Relaxed structures: HgZn3S4

One point defect at a time was put into strained HgZn3S4: Hg-on-Zn antisite (site 1 of 2); S-on-Hg antisite. The perfect cell has 32 atoms. Its lattice was held, and the atoms relaxed.

A neutral Hg-on-Zn antisite (site 1 of 2) in HgZn3S4 (P-4m2), under +1.2% of biaxial strain in the (001) plane (on the ordered crystal's own axes), 32-atom cell, relaxed in PBEsol:
32
Lattice="0 7.8059 0 -7.8059 0 0 -3.903 -3.903 10.9114" pbc="T T T"
S -5.727 0 1.48
S -2.079 0 1.48
S -5.857 3.903 1.615
S -1.949 3.903 1.615
Hg -7.806 0 2.87
Zn -3.903 0 2.883
Zn -7.806 3.903 2.882
Zn -3.903 3.903 2.879
S -3.903 1.953 4.165
S -3.903 5.853 4.165
S -7.806 2.07 4.284
S -7.806 5.736 4.284
Zn -5.821 1.975 5.49
Zn -1.984 1.975 5.49
Zn -5.821 5.831 5.49
Zn -1.984 5.831 5.49
S -9.774 0 6.728
S -5.838 0 6.728
S -9.788 3.903 6.796
S -5.824 3.903 6.796
Zn -7.806 0 7.974
Zn -3.903 0 8.032
Zn -7.806 3.903 8.028
Zn -3.903 3.903 8.102
S -7.806 -1.929 9.253
S -3.903 -1.931 9.325
S -7.806 1.929 9.253
S -3.903 1.931 9.325
Hg -9.728 -1.903 10.876
Hg -5.884 -1.903 10.876
Hg -9.728 1.903 10.876
Hg -5.884 1.903 10.876

A neutral S-on-Hg antisite in HgZn3S4 (P-4m2), under +1.2% of biaxial strain in the (001) plane (on the ordered crystal's own axes), 32-atom cell, relaxed in PBEsol:
32
Lattice="0 7.8059 0 -7.8059 0 0 -3.903 -3.903 10.9114" pbc="T T T"
Hg -2.425 2.021 0.294
Hg -5.863 5.808 0.387
S -1.98 -0.027 1.619
S -5.831 3.718 1.637
S -5.858 0.119 1.662
S -1.961 4.009 1.667
Zn -7.789 0.039 2.889
Zn -3.945 0.009 2.927
Zn -7.718 3.917 2.89
Zn -3.981 3.969 2.933
S -7.81 1.967 4.196
S -3.891 1.974 4.195
S -7.817 5.882 4.182
S -3.907 5.891 4.243
Zn -1.949 1.969 5.446
Zn -9.745 -1.934 5.475
Zn -5.879 -1.932 5.481
Zn -5.847 1.936 5.453
S -9.746 0.033 6.749
S -9.744 3.908 6.735
S -5.854 3.891 6.748
S -5.842 0.009 6.815
Zn -7.822 0.164 8.036
Zn -7.803 3.796 7.999
Zn -3.892 3.845 7.995
Zn -3.859 0.129 8.062
S -3.799 -1.953 9.205
S -7.888 -1.942 9.173
S -7.902 1.988 9.415
S -3.788 1.999 9.39
S -9.811 -2.364 10.215
Hg -5.829 1.962 10.818
